Relaxed structures: BiPd

Films of BiPd were cut with (10-10) or (11-20) faces. Each has the bulk's composition, and bare surfaces. The in-plane lattice was held at the bulk's, and all atoms relaxed.

The (10-10) surface of BiPd (P63/mmc), 11.2 Å film, relaxed in PBE (VASP):
12
Lattice="4.326 0 0 0 5.7408 0 0 0 22.9905" pbc="T T F"
Bi 0 1.435 6.69
Pd 2.163 0.016 7.808
Pd 2.163 2.854 7.808
Bi 0 4.306 8.911
Bi 2.163 1.435 10.293
Pd 0 0 11.495
Pd 0 2.87 11.495
Bi 2.163 4.306 12.697
Bi 0 1.435 14.08
Pd 2.163 2.887 15.182
Pd 2.163 5.725 15.182
Bi 0 4.306 16.3

The (11-20) surface of BiPd (P63/mmc), 13.0 Å film, relaxed in PBE (VASP):
24
Lattice="5.7408 0 0 0 7.4929 0 0 0 23.8151" pbc="T T F"
Bi 4.306 1.34 6.51
Bi 1.435 6.153 6.51
Pd 0 3.746 6.744
Pd 2.87 3.746 6.744
Pd 0 0 8.565
Pd 2.87 0 8.565
Bi 1.435 2.456 8.715
Bi 4.306 5.037 8.715
Bi 4.306 1.247 10.786
Bi 1.435 6.245 10.786
Pd 0 3.746 10.881
Pd 2.87 3.746 10.881
Pd 0 0 12.934
Pd 2.87 0 12.934
Bi 1.435 2.499 13.029
Bi 4.306 4.994 13.029
Bi 4.306 1.29 15.1
Bi 1.435 6.202 15.1
Pd 0 3.746 15.25
Pd 2.87 3.746 15.25
Pd 0 0 17.071
Pd 2.87 0 17.071
Bi 1.435 2.406 17.305
Bi 4.306 5.087 17.305
